Relaxed structures: HgGa2Se3Te

In HgGa2Se3Te, one Hg atom in 5 was replaced by Li, Ag or In. All runs used one cell of 35 atoms, in which the atoms and the lattice relaxed.

HgGa2Se3Te (P1), relaxed in r2SCAN:
35
Lattice="2.6618 8.8234 -5.5665 8.8415 -3.1017 -5.5512 -8.9556 2.846 -5.556" pbc="T T T"
Ga -0.301 8.679 -13.857
Se -1.923 10.034 -12.653
Se 4.109 4.075 -12.646
Se 1.293 7.291 -12.65
Ga 2.818 2.667 -11.153
Ga -3.213 8.627 -11.16
Ga 2.67 8.633 -11.161
Hg -0.245 5.701 -11.112
Hg 5.638 5.707 -11.113
Hg -6.276 11.66 -11.119
Se 4.087 7.358 -9.651
Se -1.647 1.387 -9.641
Se 4.236 1.393 -9.642
Se -1.796 7.352 -9.649
Te 1.291 4.024 -9.507
Te 7.174 4.03 -9.508
Te -4.741 9.983 -9.514
Ga 2.92 -0.139 -8.292
Ga -3.111 5.821 -8.299
Ga 2.772 5.827 -8.3
Se 4.514 -1.526 -7.084
Se 1.298 1.217 -7.087
Se 7.181 1.223 -7.088
Se -7.4 4.428 -7.09
Se -1.517 4.434 -7.092
Se 4.366 4.439 -7.093
Se 1.15 7.182 -7.096
Ga 5.891 -0.185 -5.595
Hg -3.055 2.843 -5.554
Hg 2.828 2.849 -5.555
Ga -0.14 5.775 -5.603
Se 1.277 4.5 -4.092
Te -1.52 1.166 -3.949
Te 4.363 1.172 -3.95
Ga -0.039 2.969 -2.742

Li substituting for Hg in HgGa2Se3Te (P1), 1 in 5, relaxed in r2SCAN:
35
Lattice="2.6196 8.7511 -5.5133 8.7786 -3.1208 -5.5315 -8.9247 2.8181 -5.5632" pbc="T T T"
Ga -0.357 8.58 -13.759
Se 4.039 3.999 -12.604
Se 1.27 7.177 -12.597
Se -1.895 9.952 -12.538
Ga 2.78 2.58 -11.074
Hg -0.286 5.606 -11.07
Hg 5.55 5.602 -11.054
Ga -3.229 8.543 -11.134
Ga 2.579 8.54 -11.067
Se 4.223 1.275 -9.678
Se -1.648 1.33 -9.628
Se -1.811 7.272 -9.615
Se 4.042 7.283 -9.593
Te -4.752 9.888 -9.464
Te 1.235 3.953 -9.446
Te 7.107 3.961 -9.449
Ga 2.909 -0.161 -8.282
Ga -3.081 5.736 -8.218
Ga 2.719 5.765 -8.241
Se 4.496 -1.571 -7.071
Se 1.273 1.178 -7.071
Se 7.112 1.192 -7.058
Se -7.375 4.391 -7.077
Se 4.322 4.374 -7.053
Se 1.096 7.16 -7.083
Se -1.558 4.337 -6.993
Li -3.2 2.885 -5.659
Ga 5.841 -0.228 -5.558
Ga -0.182 5.704 -5.591
Hg 2.787 2.783 -5.526
Hg 2.635 8.716 -5.52
Te -1.576 1.279 -4.076
Se 1.271 4.471 -4.074
Te 4.33 1.138 -3.902
Ga -0.063 2.923 -2.73

Li substituting for Hg in HgGa2Se3Te (P1), 1 in 5, relaxed in PBEsol:
35
Lattice="2.5699 8.6001 -5.5003 8.6331 -3.0727 -5.5178 -8.7701 2.7793 -5.5414" pbc="T T T"
Ga -0.351 8.434 -13.718
Se 3.946 3.973 -12.595
Se 1.282 7.009 -12.586
Se -1.895 9.835 -12.532
Ga -3.172 8.407 -11.09
Ga 2.74 2.541 -11.032
Hg -0.287 5.515 -11.048
Hg 5.45 5.515 -11.033
Ga 2.53 8.397 -11.028
Se -1.562 1.341 -9.571
Se 4.215 1.284 -9.622
Se -1.725 7.185 -9.559
Se 4.021 7.191 -9.54
Te 1.163 3.852 -9.394
Te 6.934 3.855 -9.401
Te -4.723 9.696 -9.411
Ga 2.865 -0.156 -8.258
Ga -3.023 5.639 -8.192
Ga 2.669 5.665 -8.218
Se 4.456 -1.59 -7.076
Se 1.221 1.205 -7.077
Se 6.959 1.212 -7.067
Se -7.213 4.279 -7.077
Se 4.282 4.252 -7.059
Se 1.037 7.081 -7.09
Se -1.496 4.214 -6.996
Li -3.137 2.84 -5.637
Ga -0.177 5.608 -5.563
Ga 5.744 -0.226 -5.533
Hg 2.736 2.74 -5.52
Hg 2.576 8.568 -5.521
Te -1.608 1.226 -4.035
Se 1.301 4.424 -4.033
Te 4.205 1.084 -3.866
Ga -0.065 2.87 -2.727

Ag substituting for Hg in HgGa2Se3Te (P1), 1 in 5, spin-polarized, relaxed in r2SCAN:
35
Lattice="2.6684 8.8287 -5.4994 8.8412 -3.1193 -5.5195 -8.9529 2.8309 -5.5034" pbc="T T T"
Ga -0.291 8.643 -13.701
Se 4.117 4.035 -12.535
Se 1.317 7.238 -12.53
Se -1.872 9.978 -12.456
Ga 2.689 8.594 -11.053
Hg -0.08 -0.282 -11
Ga 2.804 2.643 -11.039
Hg -0.268 5.677 -11.015
Hg 5.645 5.683 -11.027
Ga -3.222 8.584 -11.039
Se 4.239 1.365 -9.599
Se -1.639 1.357 -9.538
Se -1.796 7.319 -9.532
Se 4.115 7.345 -9.543
Te 1.269 4.02 -9.399
Te 7.185 4.015 -9.419
Te -4.73 9.972 -9.398
Ga 2.946 -0.154 -8.255
Ga -3.083 5.771 -8.171
Ga 2.77 5.825 -8.216
Se 1.167 7.239 -7.054
Se 4.534 -1.555 -7.041
Se 1.312 1.186 -7.034
Se 7.163 1.209 -7.044
Se -7.414 4.432 -7.033
Se -1.475 4.401 -6.968
Se 4.354 4.418 -7.024
Ag -3.141 2.905 -5.607
Ga -0.121 5.809 -5.554
Ga 5.892 -0.209 -5.543
Hg 2.829 2.813 -5.485
Te -1.544 1.255 -4.062
Se 1.301 4.517 -4.054
Te 4.374 1.145 -3.883
Ga -0.053 2.985 -2.737

Ag substituting for Hg in HgGa2Se3Te (P1), 1 in 5, spin-polarized, relaxed in PBEsol (doubtful):
35
Lattice="2.6075 8.6559 -5.4971 8.6627 -3.0572 -5.5043 -8.7893 2.7777 -5.5174" pbc="T T T"
Ga -0.316 8.489 -13.708
Se 3.995 4.003 -12.551
Se 1.3 7.067 -12.557
Se -1.891 9.872 -12.507
Ga -3.167 8.44 -11.053
Ga 2.751 2.58 -11.023
Hg -0.27 5.565 -11.032
Hg 5.506 5.577 -11.019
Ga 2.599 8.446 -11.034
Hg -6.169 11.425 -11.02
Se 4.224 1.366 -9.56
Se -1.565 1.367 -9.524
Se -1.717 7.218 -9.528
Se 4.062 7.24 -9.518
Te 1.178 3.901 -9.369
Te 6.976 3.906 -9.379
Te -4.704 9.75 -9.386
Ga 2.884 -0.154 -8.248
Ga -3.025 5.656 -8.19
Ga 2.695 5.715 -8.214
Se 4.472 -1.576 -7.052
Se 1.247 1.215 -7.053
Se 6.988 1.236 -7.053
Se -7.236 4.295 -7.058
Se 1.078 7.145 -7.078
Se -1.436 4.257 -6.996
Se 4.294 4.296 -7.044
Ag -3.073 2.831 -5.581
Ga 5.771 -0.201 -5.527
Hg 2.764 2.767 -5.499
Ga -0.139 5.678 -5.546
Te -1.587 1.187 -4
Se 1.313 4.452 -4.027
Te 4.228 1.094 -3.854
Ga -0.059 2.902 -2.734

In substituting for Hg in HgGa2Se3Te (P1), 1 in 5, relaxed in r2SCAN:
35
Lattice="2.7255 8.936 -5.5268 8.9132 -3.1038 -5.5192 -9.0201 2.8425 -5.5082" pbc="T T T"
Ga -0.232 8.754 -13.775
Se 4.187 4.143 -12.551
Se -1.891 10.088 -12.55
Se 1.338 7.373 -12.544
Ga 2.851 2.738 -11.094
Ga -3.228 8.682 -11.053
Ga 2.744 8.722 -11.091
Hg -0.221 5.75 -11.029
Hg 5.727 5.805 -11.026
Se -1.652 1.379 -9.561
Se 4.251 1.38 -9.588
Se -1.784 7.414 -9.566
Se 4.15 7.452 -9.569
Te 1.346 4.084 -9.421
Te 7.283 4.114 -9.433
Te -4.742 10.085 -9.431
Ga -3.126 5.893 -8.254
Ga 2.936 -0.167 -8.214
Ga 2.826 5.909 -8.241
Se 1.203 7.275 -7.054
Se 4.561 -1.521 -7.024
Se 1.32 1.207 -7.04
Se 7.247 1.254 -7.036
Se -7.445 4.481 -7.04
Se -1.499 4.526 -7.027
Se 4.418 4.513 -7.042
In -3.106 2.89 -5.6
Ga 5.952 -0.168 -5.55
Hg 2.868 2.879 -5.541
Ga -0.072 5.871 -5.543
Se 1.316 4.543 -4.054
Te -1.5 1.203 -3.925
Te 4.428 1.213 -3.91
Ga -0.023 3.033 -2.715
Hg 0.031 0 -0.031

In substituting for Hg in HgGa2Se3Te (P1), 1 in 5, relaxed in PBEsol:
35
Lattice="2.6697 8.7851 -5.5217 8.7777 -3.0599 -5.5047 -8.879 2.8136 -5.4938" pbc="T T T"
Ga -0.237 8.617 -13.75
Se -1.9 9.977 -12.554
Se 4.09 4.124 -12.549
Se 1.338 7.209 -12.545
Ga 2.803 2.701 -11.059
Ga 2.695 8.58 -11.062
Hg -0.227 5.671 -11.016
Hg 5.629 5.71 -11.018
Ga -3.184 8.555 -11.024
Se -1.575 1.4 -9.513
Se 4.228 1.394 -9.536
Se -1.714 7.331 -9.526
Se 4.129 7.354 -9.529
Te 1.264 3.993 -9.377
Te 7.111 4.01 -9.392
Te -4.735 9.898 -9.392
Ga 2.889 -0.164 -8.194
Ga -3.085 5.804 -8.242
Ga 2.776 5.809 -8.23
Se 4.372 4.39 -7.057
Se 1.152 7.201 -7.067
Se 4.521 -1.541 -7.032
Se 1.27 1.238 -7.045
Se 7.106 1.272 -7.046
Se -7.303 4.372 -7.048
Se -1.449 4.414 -7.044
In -3.049 2.85 -5.569
Ga 5.86 -0.165 -5.53
Hg 2.817 2.838 -5.538
Ga -0.078 5.779 -5.527
Se 1.34 4.493 -4.027
Te -1.525 1.14 -3.876
Te 4.302 1.158 -3.883
Ga -0.023 2.979 -2.71
Hg 0.026 0.008 -0.031
